Relaxed structures: CoNi3Si4

One point defect at a time was put into CoNi3Si4: Co-on-Si antisite (site 1 of 4); Ni vacancy (site 1 of 3). The perfect cell has 32 atoms. Its lattice was held, and the atoms relaxed.

A neutral Co-on-Si antisite (site 1 of 4) in CoNi3Si4 (Pm), 32-atom cell, spin-polarized, relaxed in PBEsol:
32
Lattice="-5.1339 0 5.618 5.1459 0 5.6291 5.1399 6.4813 0.0055" pbc="T T T"
Co 2.508 4.915 1.739
Co 2.536 1.62 1.764
Si 0.963 3.251 2.325
Si 6.103 6.471 2.33
Si -0.946 1.62 3.248
Si 4.18 4.829 3.223
Ni 2.598 3.263 3.862
Ni 2.61 6.476 3.891
Ni 7.737 6.459 3.868
Ni 0.016 3.292 4.53
Ni 5.156 6.43 4.535
Ni 5.241 3.382 4.634
Si 1.677 1.62 5.129
Si 1.69 4.821 5.225
Si 6.83 4.9 5.23
Si -1.673 0.002 6.108
Si 3.498 0.009 6.06
Si -1.673 3.238 6.108
Si 3.498 3.231 6.06
Ni -0.036 1.62 6.577
Ni 5.096 1.62 6.679
Ni -0.037 4.813 6.707
Ni 5.103 4.909 6.712
Co 2.548 1.62 7.342
Co 2.514 4.806 7.363
Si 0.895 0.103 8.024
Si 0.895 3.138 8.024
Si 4.186 4.893 8.847
Co -0.774 1.62 8.937
Ni 2.616 3.246 9.515
Ni 5.247 6.34 10.258
Si 1.633 1.62 10.812

A neutral Ni vacancy (site 1 of 3) in CoNi3Si4 (Pm), 32-atom cell, relaxed in PBEsol:
31
Lattice="-5.1339 0 5.618 5.1459 0 5.6291 5.1399 6.4813 0.0055" pbc="T T T"
Co 2.526 1.763 1.723
Co 2.523 4.762 1.75
Si 0.893 3.25 2.34
Si 1.209 0 2.483
Si -0.957 1.631 3.236
Si 4.183 4.851 3.241
Si 4.135 1.554 3.274
Ni -2.523 0 3.899
Ni 2.591 3.163 3.883
Ni 0.052 3.248 4.537
Ni 5.192 3.233 4.542
Ni -0.012 0 4.551
Si 1.654 1.499 5.163
Si 1.68 4.827 5.187
Si 6.794 4.983 5.169
Si 3.547 3.198 6.041
Si -1.593 3.283 6.035
Si 3.465 0 6.107
Si -1.735 0 6.166
Ni 5.135 1.52 6.708
Ni -0.056 1.564 6.68
Ni 5.084 4.918 6.686
Ni -0.005 4.962 6.702
Co 2.532 4.718 7.346
Co 2.529 1.719 7.373
Si 1.027 0 7.97
Si 0.899 3.231 7.963
Si 4.141 4.927 8.897
Ni 2.597 3.319 9.506
Ni 0.066 0 10.167
Si 1.686 1.654 10.811
